Relaxed structures: Cu2ZnSiS2Te2

In Cu2ZnSiS2Te2, every Cu atom was replaced by Li, Ag or Au. Each began in the structure of Cu2ZnSiS2Te2, and the atoms and the lattice relaxed within its symmetry.

Cu2ZnSiS2Te2 (C2), relaxed in r2SCAN (VASP):
{"group": "C2", "cell": {"a": 12.406, "b": 5.605, "c": 5.573, "beta": 115.33}, "sites": [["Cu", "4c", 0.2492, 0.9973, 0.3055], ["S", "4c", 0.1191, 0.2429, 0.3829], ["Si", "2b", 0, 0.0388, 0.5], ["Te", "4c", 0.1336, 0.7667, 0.8705], ["Zn", "2a", 0, 0.4733, 0]]}

Cu2ZnSiS2Te2 (C2), relaxed in PBEsol (GPAW):
{"group": "C2", "cell": {"a": 12.295, "b": 5.567, "c": 5.554, "beta": 115.48}, "sites": [["Cu", "4c", 0.2494, 0.9974, 0.3051], ["S", "4c", 0.1209, 0.2449, 0.3821], ["Si", "2b", 0, 0.0385, 0.5], ["Te", "4c", 0.1348, 0.7654, 0.8732], ["Zn", "2a", 0, 0.4722, 0]]}

Li2ZnSiS2Te2 (C2), relaxed in r2SCAN (VASP):
{"group": "C2", "cell": {"a": 13.064, "b": 5.689, "c": 5.466, "beta": 112.99}, "sites": [["Li", "4c", 0.2485, 0.9912, 0.3249], ["S", "4c", 0.1055, 0.241, 0.3664], ["Si", "2b", 0, 0.0363, 0.5], ["Te", "4c", 0.1297, 0.7705, 0.8581], ["Zn", "2a", 0, 0.4844, 0]]}

Ag2ZnSiS2Te2 (C2), relaxed in r2SCAN (VASP):
{"group": "C2", "cell": {"a": 13.67, "b": 5.645, "c": 5.584, "beta": 113.03}, "sites": [["Ag", "4c", 0.2486, 0.994, 0.3218], ["S", "4c", 0.0988, 0.241, 0.3617], ["Si", "2b", 0, 0.0349, 0.5], ["Te", "4c", 0.1237, 0.7678, 0.8561], ["Zn", "2a", 0, 0.4853, 0]]}

Ag2ZnSiS2Te2 (C2), relaxed in PBEsol (GPAW):
{"group": "C2", "cell": {"a": 13.406, "b": 5.6, "c": 5.59, "beta": 113.55}, "sites": [["Ag", "4c", 0.2484, 0.994, 0.3186], ["S", "4c", 0.102, 0.2434, 0.363], ["Si", "2b", 0, 0.0342, 0.5], ["Te", "4c", 0.1256, 0.7662, 0.8597], ["Zn", "2a", 0, 0.4844, 0]]}

Au2ZnSiS2Te2 (C2), relaxed in r2SCAN (VASP) (doubtful: two programs disagree under PBEsol):
{"group": "C2", "cell": {"a": 13.68, "b": 5.944, "c": 5.198, "beta": 110.9}, "sites": [["Au", "4c", 0.2325, 0.8748, 0.1945], ["S", "4c", 0.0964, 0.7844, 0.7818], ["Si", "2b", 0, 0.0301, 0.5], ["Te", "4c", 0.1237, 0.2691, 0.3426], ["Zn", "2a", 0, 0.5874, 0]]}

Au2ZnSiS2Te2 (C2), relaxed in PBEsol (GPAW) (doubtful: two programs disagree under PBEsol):
{"group": "C2", "cell": {"a": 13.361, "b": 5.839, "c": 5.285, "beta": 111.34}, "sites": [["Au", "4c", 0.2243, 0.9007, 0.202], ["S", "4c", 0.1003, 0.7682, 0.7823], ["Si", "2b", 0, 0.0176, 0.5], ["Te", "4c", 0.1254, 0.2679, 0.3503], ["Zn", "2a", 0, 0.5828, 0]]}
